Relaxed structures: Hf2NbS3Te3

One point defect at a time was put into Hf2NbS3Te3: Te vacancy (site 3 of 3); Hf vacancy (next to 6 S); Hf interstitial. The perfect cell has 36 atoms. Its lattice was held, and the atoms relaxed.

A neutral Te vacancy (site 3 of 3) in Hf2NbS3Te3 (P3m1), 36-atom cell, relaxed in r2SCAN+D3(BJ):
{"group": "P3m1", "cell": {"a": 7.366, "c": 19.182}, "sites": [["Hf", "1b", "1/3", "2/3", 0.0017], ["Hf", "1b", "1/3", "2/3", 0.6648], ["Hf", "3d", 0.3192, 0.1596, 0.6659], ["Hf", "3d", 0.3332, 0.1666, 0.0021], ["Nb", "1b", "1/3", "2/3", 0.3413], ["Nb", "3d", 0.3345, 0.1672, 0.3414], ["S", "1a", 0, 0, 0.0762], ["S", "1a", 0, 0, 0.4106], ["S", "1c", "2/3", "1/3", 0.9283], ["S", "3d", 0.0003, 0.5002, 0.0759], ["S", "3d", 0.1664, 0.3328, 0.9281], ["S", "3d", 0.5, 0.0001, 0.411], ["Te", "1c", "2/3", "1/3", 0.2438], ["Te", "1c", "2/3", "1/3", 0.5731], ["Te", "3d", 0.1666, 0.3333, 0.2441], ["Te", "3d", 0.1674, 0.3349, 0.5667], ["Te", "3d", 0.5015, 0.003, 0.763]]}

A neutral Te vacancy (site 3 of 3) in Hf2NbS3Te3 (P3m1), 36-atom cell, relaxed in rVV10:
{"group": "P3m1", "cell": {"a": 7.451, "c": 19.205}, "sites": [["Hf", "1b", "1/3", "2/3", 0.0015], ["Hf", "1b", "1/3", "2/3", 0.6663], ["Hf", "3d", 0.3179, 0.159, 0.6671], ["Hf", "3d", 0.3331, 0.1665, 0.002], ["Nb", "1b", "1/3", "2/3", 0.3408], ["Nb", "3d", 0.3349, 0.1675, 0.341], ["S", "1a", 0, 0, 0.077], ["S", "1a", 0, 0, 0.4107], ["S", "1c", "2/3", "1/3", 0.9273], ["S", "3d", 0, 0.5, 0.4114], ["S", "3d", 0.0003, 0.5002, 0.0767], ["S", "3d", 0.1664, 0.3327, 0.927], ["Te", "1c", "2/3", "1/3", 0.2414], ["Te", "1c", "2/3", "1/3", 0.5736], ["Te", "3d", 0.1666, 0.3331, 0.2417], ["Te", "3d", 0.1676, 0.3352, 0.5657], ["Te", "3d", 0.5016, 0.0031, 0.7658]]}

A neutral Hf vacancy (next to 6 S) in Hf2NbS3Te3 (P3m1), 36-atom cell, relaxed in r2SCAN+D3(BJ):
{"group": "P3m1", "cell": {"a": 7.366, "c": 19.182}, "sites": [["Hf", "1a", 0, 0, 0.6762], ["Hf", "3d", 0.0005, 0.5002, 0.0061], ["Hf", "3d", 0.5003, 0.0005, 0.6766], ["Nb", "1a", 0, 0, 0.328], ["Nb", "3d", 0.0045, 0.5023, 0.328], ["S", "1b", "1/3", "2/3", 0.9303], ["S", "1c", "2/3", "1/3", 0.0821], ["S", "1c", "2/3", "1/3", 0.3964], ["S", "3d", 0.1663, 0.3325, 0.3978], ["S", "3d", 0.1714, 0.3428, 0.0792], ["S", "3d", 0.3493, 0.1747, 0.9324], ["Te", "1b", "1/3", "2/3", 0.2274], ["Te", "1b", "1/3", "2/3", 0.5776], ["Te", "1c", "2/3", "1/3", 0.7752], ["Te", "3d", 0.1664, 0.3328, 0.7742], ["Te", "3d", 0.333, 0.1665, 0.2298], ["Te", "3d", 0.3336, 0.1668, 0.5773]]}

A neutral Hf vacancy (next to 6 S) in Hf2NbS3Te3 (P3m1), 36-atom cell, relaxed in rVV10:
{"group": "P3m1", "cell": {"a": 7.451, "c": 19.205}, "sites": [["Hf", "1a", 0, 0, 0.6744], ["Hf", "3d", 0.0007, 0.5003, 0.006], ["Hf", "3d", 0.5004, 0.0007, 0.6751], ["Nb", "1a", 0, 0, 0.33], ["Nb", "3d", 0.0059, 0.5029, 0.3302], ["S", "1b", "1/3", "2/3", 0.9293], ["S", "1c", "2/3", "1/3", 0.0827], ["S", "1c", "2/3", "1/3", 0.3988], ["S", "3d", 0.1663, 0.3325, 0.4008], ["S", "3d", 0.1706, 0.3413, 0.0796], ["S", "3d", 0.3487, 0.1743, 0.9314], ["Te", "1b", "1/3", "2/3", 0.2272], ["Te", "1b", "1/3", "2/3", 0.5742], ["Te", "1c", "2/3", "1/3", 0.7761], ["Te", "3d", 0.1663, 0.3326, 0.7747], ["Te", "3d", 0.3331, 0.1665, 0.23], ["Te", "3d", 0.3338, 0.1669, 0.5738]]}

A neutral Hf interstitial in Hf2NbS3Te3 (P3m1), 36-atom cell, relaxed in r2SCAN+D3(BJ):
37
Lattice="7.366 0 0 -3.683 6.3792 0 0 0 19.1815" pbc="T T T"
S -0.041 2.102 1.383
S 3.653 2.11 1.399
S -1.885 5.29 1.384
S 1.812 5.297 1.399
Te 1.815 1.036 4.288
Te -0.04 4.242 4.287
Te 5.494 1.045 4.651
Te 3.618 4.215 4.758
Nb 1.458 2.97 6.194
Nb -0.299 6.205 6.2
Nb 0.234 0.212 6.388
Nb -1.544 3.288 6.39
S 3.614 1.974 7.526
S 1.675 5.33 7.527
S -0.096 2.071 7.923
S -1.801 5.339 7.872
Hf 3.543 4.173 8.319
Te 1.784 1.037 10.991
Te 5.467 1.03 10.983
Te -0.051 4.216 10.991
Te 3.629 4.222 11.104
Hf 7.309 0.025 12.899
Hf 1.737 3.13 12.908
Hf 5.518 3.128 12.899
Hf -0.054 6.349 12.864
Te 3.63 2.096 14.728
Te -1.901 5.282 14.724
Te 1.789 5.286 14.728
Te -0.055 2.095 14.796
S 5.482 1.038 17.746
S 3.642 4.228 17.744
S 1.81 1.043 17.751
S -0.033 4.234 17.751
Hf 1.807 3.169 19.172
Hf 5.488 3.168 19.16
Hf -0.035 6.358 19.175
Hf 3.647 6.357 19.16

A neutral Hf interstitial in Hf2NbS3Te3 (P3m1), 36-atom cell, relaxed in rVV10:
37
Lattice="7.4509 0 0 -3.7254 6.4526 0 0 0 19.2049" pbc="T T T"
S -0.042 2.127 1.401
S 3.696 2.136 1.42
S -1.908 5.351 1.403
S 1.835 5.36 1.42
Te 1.836 1.051 4.257
Te -0.034 4.29 4.257
Te 5.564 1.061 4.617
Te 3.662 4.265 4.745
Nb 1.475 3.002 6.204
Nb -0.302 6.277 6.2
Nb 0.239 0.228 6.395
Nb -1.546 3.319 6.395
S 3.659 1.977 7.55
S 1.68 5.405 7.55
S -1.814 5.405 7.906
S -0.093 2.097 7.964
Hf 3.581 4.217 8.301
Te 1.803 1.048 10.976
Te 5.526 1.04 10.967
Te -0.054 4.264 10.976
Te 3.666 4.268 11.11
Hf 7.391 0.033 12.922
Hf 1.746 3.159 12.933
Hf 5.586 3.159 12.922
Hf -0.057 6.42 12.884
Te 3.67 2.119 14.779
Te -1.926 5.341 14.774
Te 1.807 5.345 14.779
Te -0.059 2.118 14.858
S 3.683 4.278 17.749
S 1.831 1.056 17.757
S 5.544 1.05 17.752
S -0.033 4.285 17.757
Hf 1.829 3.207 19.196
Hf 5.551 3.206 19.182
Hf -0.035 6.432 19.2
Hf 3.689 6.431 19.182
